Relaxed structures: In2Mn2O7

One point defect at a time was put into In2Mn2O7: O vacancy (2-fold site); Mn vacancy; Mn interstitial. The perfect cell has 44 atoms. Its lattice was held, and the atoms relaxed.

In2Mn2O7 (Fd-3m), spin-polarized, relaxed in PBE (Quantum ESPRESSO):
{"group": "Fd-3m", "origin": 2, "cell": {"a": 9.815}, "sites": [["In", "16d", 0, 0, 0.5], ["Mn", "16c", 0, 0, 0], ["O", "8b", 0.125, 0.125, 0.625], ["O", "48f", 0.0798, 0.375, 0.375]]}

A neutral O vacancy (2-fold site) in In2Mn2O7 (Fd-3m), 44-atom cell, spin-polarized, relaxed in PBE (Quantum ESPRESSO):
43
Lattice="4.9075 0 4.9075 4.9075 0 -4.9075 0 9.8149 0" pbc="T T T"
O 4.938 1.981 -4.872
O 4.877 7.834 -4.872
O 4.907 0 -2.791
O 2.555 2.425 -2.474
O 5.488 2.489 -2.499
O 4.326 7.326 -2.499
O 7.26 7.39 -2.474
O 4.907 4.907 -2.102
Mn 6.212 3.715 -1.278
Mn 3.603 6.1 -1.278
In 3.74 1.208 -1.23
In 6.075 8.607 -1.23
In 1.347 3.56 -1.091
In 8.467 6.255 -1.091
O 7.46 2.56 -0.484
O 2.355 7.255 -0.484
O 4.998 2.905 -0.03
O 2.925 4.842 -0.02
O 6.89 4.973 -0.02
O 4.817 6.91 -0.03
O 4.907 0 0.064
O 7.828 0.134 0.051
O 1.987 9.681 0.051
O 2.507 2.302 0.376
O 7.308 7.513 0.376
Mn 1.265 1.174 1.237
In 6.16 1.253 1.244
Mn 3.731 3.645 1.194
In 8.606 3.698 1.199
In 1.209 6.117 1.199
Mn 6.084 6.17 1.194
In 3.655 8.562 1.244
Mn 8.55 8.641 1.237
O 2.504 0.467 2.463
O 4.643 2.587 2.493
O 2.651 4.578 2.476
O 7.164 5.237 2.476
O 5.172 7.228 2.493
O 7.311 9.348 2.463
O 4.907 0 2.927
Mn 3.731 1.269 3.694
Mn 6.084 8.546 3.694
O 4.907 4.907 4.812

A neutral Mn vacancy in In2Mn2O7 (Fd-3m), 44-atom cell, spin-polarized, relaxed in PBE (Quantum ESPRESSO):
{"group": "P2/m", "cell": {"a": 6.94, "b": 6.94, "c": 9.815, "beta": 90.0}, "sites": [["In", "1a", 0, 0, 0], ["In", "1d", 0.5, 0, 0], ["In", "1f", 0, 0.5, 0.5], ["In", "1h", 0.5, 0.5, 0.5], ["In", "4o", 0.2512, 0.2482, 0.7423], ["Mn", "1b", 0, 0.5, 0], ["Mn", "1c", 0, 0, 0.5], ["Mn", "1g", 0.5, 0, 0.5], ["Mn", "4o", 0.2671, 0.2519, 0.2382], ["O", "2m", 0.2273, 0, 0.1772], ["O", "2m", 0.2316, 0, 0.8714], ["O", "2m", 0.2492, 0, 0.5798], ["O", "2n", 0.1988, 0.5, 0.8748], ["O", "2n", 0.2528, 0.5, 0.6118], ["O", "2n", 0.2647, 0.5, 0.3096], ["O", "4o", 0.0449, 0.2119, 0.3709], ["O", "4o", 0.1018, 0.3007, 0.1006], ["O", "4o", 0.4471, 0.2054, 0.3815], ["O", "4o", 0.4778, 0.2574, 0.1356]]}

A neutral Mn interstitial in In2Mn2O7 (Fd-3m), 44-atom cell, spin-polarized, relaxed in PBE (Quantum ESPRESSO):
45
Lattice="4.9075 0 4.9075 4.9075 0 -4.9075 0 9.8149 0" pbc="T T T"
O 4.83 1.975 -4.775
O 4.863 4.882 -4.808
Mn 3.785 8.534 -3.73
Mn 6.149 1.218 -3.614
In 3.637 3.592 -3.583
In 6.054 5.94 -3.324
O 5.038 9.688 -2.928
O 4.53 7.253 -2.498
O 2.544 9.528 -2.489
O 5.294 2.335 -2.317
O 2.398 2.469 -2.344
O 7.272 4.402 -2.311
O 2.367 5.436 -2.312
O 4.796 4.756 -1.895
Mn 1.334 8.812 -1.28
In 3.693 1.208 -1.186
Mn 8.576 1.219 -1.187
Mn 3.759 6.152 -1.163
In 6.207 8.625 -1.245
In 1.112 3.485 -1.057
Mn 6.044 3.549 -1.082
In 8.285 5.94 -1.092
Mn 1.148 6.398 -1.094
O 2.669 7.585 -0.548
O 7.279 2.335 -0.332
O 5.038 6.914 -0.076
O 0.147 7.74 -0.094
O 7.89 9.688 -0.075
O 2.077 0.136 0.001
O 4.959 9.798 0.003
O 4.828 2.854 0.135
O 2.847 5.068 0.148
O 6.857 4.756 0.166
O 7.46 7.254 0.432
O 2.354 2.579 0.568
Mn 6.125 6.152 1.203
In 6.149 1.207 1.269
Mn 3.637 3.75 1.326
In 3.71 8.602 1.251
O 4.813 5.069 2.115
O 5.51 7.586 2.292
O 2.513 0.449 2.45
O 2.502 7.335 2.46
O 4.394 2.579 2.609
O 4.961 0.136 2.885
